Relaxed structures: AlNbO4

Hydrostatic pressure was applied to AlNbO4. The atoms and the lattice relaxed at each pressure.

AlNbO4 (P-4m2), at 2 GPa, relaxed in PBE (Quantum ESPRESSO):
{"group": "P-4m2", "cell": {"a": 3.392, "c": 5.176}, "sites": [["Al", "1a", 0, 0, 0], ["Nb", "1c", 0.5, 0.5, 0.5], ["O", "2g", 0, 0.5, 0.1679], ["O", "2g", 0, 0.5, 0.6675]]}

AlNbO4 (P-4m2), at 4 GPa, relaxed in PBE (Quantum ESPRESSO):
{"group": "P-4m2", "cell": {"a": 3.384, "c": 5.145}, "sites": [["Al", "1a", 0, 0, 0], ["Nb", "1c", 0.5, 0.5, 0.5], ["O", "2g", 0, 0.5, 0.1688], ["O", "2g", 0, 0.5, 0.6694]]}

AlNbO4 (P-4m2), at 6 GPa, relaxed in PBE (Quantum ESPRESSO):
{"group": "P-4m2", "cell": {"a": 3.376, "c": 5.116}, "sites": [["Al", "1a", 0, 0, 0], ["Nb", "1c", 0.5, 0.5, 0.5], ["O", "2g", 0, 0.5, 0.1697], ["O", "2g", 0, 0.5, 0.6711]]}
